Relaxed structures: Ta2WAl

Superlattices of Ta2WAl and Ta2WTi were built with (001) interfaces. Each has n planes of Al and then n of Ti, and n was varied. Each stands free: its atoms and lattice relaxed, so the two kinds of layer share one in-plane lattice. The two pure crystals are given unstrained, in the same structure.

Ta2WAl (P4/mmm), relaxed in MS-B86bl (VASP):
{"group": "P4/mmm", "cell": {"a": 3.325, "c": 6.04}, "sites": [["Al", "1d", 0.5, 0.5, 0.5], ["Ta", "2g", 0, 0, 0.2452], ["W", "1c", 0.5, 0.5, 0]]}

Ta2WAl (P4/mmm), relaxed in r2SCAN+SOC (our DFT code):
{"group": "P4/mmm", "cell": {"a": 3.334, "c": 6.034}, "sites": [["Al", "1d", 0.5, 0.5, 0.5], ["Ta", "2g", 0, 0, 0.2469], ["W", "1c", 0.5, 0.5, 0]]}

Ta4W2TiAl (P4/mmm), 1 + 1 superlattice, relaxed in PBEsol (our DFT code):
{"group": "P4/mmm", "cell": {"a": 3.268, "c": 12.475}, "sites": [["Al", "1d", 0.5, 0.5, 0.5], ["Ta", "2g", 0, 0, 0.1324], ["Ta", "2g", 0, 0, 0.3767], ["Ti", "1c", 0.5, 0.5, 0], ["W", "2h", 0.5, 0.5, 0.2578]]}

Ta4W2TiAl (P4/mmm), 1 + 1 superlattice, relaxed in MS-B86bl (VASP):
{"group": "P4/mmm", "cell": {"a": 3.278, "c": 12.557}, "sites": [["Al", "1d", 0.5, 0.5, 0.5], ["Ta", "2g", 0, 0, 0.1342], ["Ta", "2g", 0, 0, 0.3763], ["Ti", "1c", 0.5, 0.5, 0], ["W", "2h", 0.5, 0.5, 0.2584]]}

Ta4W2TiAl (P4/mmm), 1 + 1 superlattice, relaxed in r2SCAN+SOC (our DFT code):
{"group": "P4/mmm", "cell": {"a": 3.287, "c": 12.578}, "sites": [["Al", "1d", 0.5, 0.5, 0.5], ["Ta", "2g", 0, 0, 0.1339], ["Ta", "2g", 0, 0, 0.3769], ["Ti", "1c", 0.5, 0.5, 0], ["W", "2h", 0.5, 0.5, 0.2588]]}

Ta4W2TiAl (P4/mmm), 1 + 1 superlattice, relaxed in HSE06 (our DFT code):
{"group": "P4/mmm", "cell": {"a": 3.285, "c": 12.622}, "sites": [["Al", "1d", 0.5, 0.5, 0.5], ["Ta", "2g", 0, 0, 0.1353], ["Ta", "2g", 0, 0, 0.3761], ["Ti", "1c", 0.5, 0.5, 0], ["W", "2h", 0.5, 0.5, 0.2595]]}

Ta4W2TiAl (P4/mmm), 2 + 2 superlattice, relaxed in r2SCAN (our DFT code):
{"group": "P4/mmm", "cell": {"a": 3.29, "c": 25.13}, "sites": [["Al", "2h", 0.5, 0.5, 0.3784], ["Ta", "2g", 0, 0, 0.0612], ["Ta", "2g", 0, 0, 0.1953], ["Ta", "2g", 0, 0, 0.3166], ["Ta", "2g", 0, 0, 0.4401], ["Ti", "2h", 0.5, 0.5, 0.1284], ["W", "1c", 0.5, 0.5, 0], ["W", "1d", 0.5, 0.5, 0.5], ["W", "2h", 0.5, 0.5, 0.2577]]}

Ta4W2TiAl (P4/mmm), 2 + 2 superlattice, relaxed in PBEsol (our DFT code):
{"group": "P4/mmm", "cell": {"a": 3.269, "c": 24.968}, "sites": [["Al", "2h", 0.5, 0.5, 0.3778], ["Ta", "2g", 0, 0, 0.0616], ["Ta", "2g", 0, 0, 0.1939], ["Ta", "2g", 0, 0, 0.3158], ["Ta", "2g", 0, 0, 0.4399], ["Ti", "2h", 0.5, 0.5, 0.1278], ["W", "1c", 0.5, 0.5, 0], ["W", "1d", 0.5, 0.5, 0.5], ["W", "2h", 0.5, 0.5, 0.2566]]}

Ta4W2TiAl (P4/mmm), 2 + 2 superlattice, relaxed in MS-B86bl (VASP):
{"group": "P4/mmm", "cell": {"a": 3.277, "c": 25.157}, "sites": [["Al", "2h", 0.5, 0.5, 0.3783], ["Ta", "2g", 0, 0, 0.061], ["Ta", "2g", 0, 0, 0.1954], ["Ta", "2g", 0, 0, 0.3161], ["Ta", "2g", 0, 0, 0.4404], ["Ti", "2h", 0.5, 0.5, 0.1284], ["W", "1c", 0.5, 0.5, 0], ["W", "1d", 0.5, 0.5, 0.5], ["W", "2h", 0.5, 0.5, 0.2574]]}

Ta4W2TiAl (P4/mmm), 2 + 2 superlattice, relaxed in r2SCAN+SOC (our DFT code):
{"group": "P4/mmm", "cell": {"a": 3.289, "c": 25.14}, "sites": [["Al", "2h", 0.5, 0.5, 0.3784], ["Ta", "2g", 0, 0, 0.0613], ["Ta", "2g", 0, 0, 0.1952], ["Ta", "2g", 0, 0, 0.3167], ["Ta", "2g", 0, 0, 0.44], ["Ti", "2h", 0.5, 0.5, 0.1283], ["W", "1c", 0.5, 0.5, 0], ["W", "1d", 0.5, 0.5, 0.5], ["W", "2h", 0.5, 0.5, 0.2576]]}

Ta4W2TiAl (P4/mmm), 2 + 2 superlattice, relaxed in HSE06 (our DFT code):
{"group": "P4/mmm", "cell": {"a": 3.289, "c": 25.168}, "sites": [["Al", "2h", 0.5, 0.5, 0.3788], ["Ta", "2g", 0, 0, 0.0607], ["Ta", "2g", 0, 0, 0.1961], ["Ta", "2g", 0, 0, 0.3168], ["Ta", "2g", 0, 0, 0.4405], ["Ti", "2h", 0.5, 0.5, 0.1287], ["W", "1c", 0.5, 0.5, 0], ["W", "1d", 0.5, 0.5, 0.5], ["W", "2h", 0.5, 0.5, 0.2583]]}

Ta2WTi (P4/mmm), relaxed in r2SCAN (our DFT code):
{"group": "P4/mmm", "cell": {"a": 3.236, "c": 6.577}, "sites": [["Ta", "2g", 0, 0, 0.2381], ["Ti", "1d", 0.5, 0.5, 0.5], ["W", "1c", 0.5, 0.5, 0]]}

Ta2WTi (P4/mmm), relaxed in PBEsol (our DFT code):
{"group": "P4/mmm", "cell": {"a": 3.216, "c": 6.498}, "sites": [["Ta", "2g", 0, 0, 0.2406], ["Ti", "1d", 0.5, 0.5, 0.5], ["W", "1c", 0.5, 0.5, 0]]}

Ta2WTi (P4/mmm), relaxed in MS-B86bl (VASP):
{"group": "P4/mmm", "cell": {"a": 3.227, "c": 6.556}, "sites": [["Ta", "2g", 0, 0, 0.2377], ["Ti", "1d", 0.5, 0.5, 0.5], ["W", "1c", 0.5, 0.5, 0]]}

Ta2WTi (P4/mmm), relaxed in r2SCAN+SOC (our DFT code):
{"group": "P4/mmm", "cell": {"a": 3.235, "c": 6.578}, "sites": [["Ta", "2g", 0, 0, 0.2383], ["Ti", "1d", 0.5, 0.5, 0.5], ["W", "1c", 0.5, 0.5, 0]]}

Ta2WTi (P4/mmm), relaxed in HSE06 (our DFT code):
{"group": "P4/mmm", "cell": {"a": 3.229, "c": 6.619}, "sites": [["Ta", "2g", 0, 0, 0.2354], ["Ti", "1d", 0.5, 0.5, 0.5], ["W", "1c", 0.5, 0.5, 0]]}
